Hexagonal SrReO3 from first principles

The starting structure is that of BaMnO3 (P6_3mc), with Mn replaced by Re and Ba replaced by Sr.

VASP relaxed the cell in PBEsol, with PBE PAW potentials (O, Sr_sv, Re), a 520 eV cutoff, Gaussian smearing of 0.1 eV. A copy was also relaxed with the machine-learned potential MACE-MPA-0.

Computing times, on virtual CPUs of a shared server
Method | k-points | One run
PBEsol (VASP) | 7×7×6 | 2.2 min on 1 CPU
r2SCAN (VASP) | 7×7×6 | 3.2 min on 2 CPUs
MACE-MPA-0 | n/a | under 1 s on 1 CPU
One run is the wall time to compute the 10-atom cell from scratch, at fixed geometry with those k-points, plus any analysis of its bands, orbitals and charges, which differs between methods.

A machine-learned potential finds that this structure, once disturbed, distorts and gains at least 78 meV per atom. The density of states is a broadened average over interpolated bands, and can be 20% or more from the value at the Fermi level itself.

The crystal is hexagonal (P63mc). Its primitive cell in fractional coordinates:
a, b, c = 5.543, 5.543, 5.359 Å; α, β, γ = 90°, 90°, 120°
O 0.1566 0.8434 0.6875
O 0.1566 0.3132 0.6875
O 0.6868 0.8434 0.6875
O 0.8434 0.1566 0.1875
O 0.8434 0.6868 0.1875
O 0.3132 0.1566 0.1875
Sr 0.6667 0.3333 0.8431
Sr 0.3333 0.6667 0.3431
Re 0 0 0.4405
Re 0 0 0.9405

Method | Formation energy (eV/atom) | Volume per atom (Å³) | Density of states at E_F (states/eV per atom)
PBEsol | −1.954 | 14.26 | 0.43
MACE-MPA-0 | −2.058 | 14.39 | n/a

It has no band gap in PBEsol, and the states at the Fermi level are mainly Re d and O p.

At 0 K, MACE-MPA-0 finds it unstable against strain.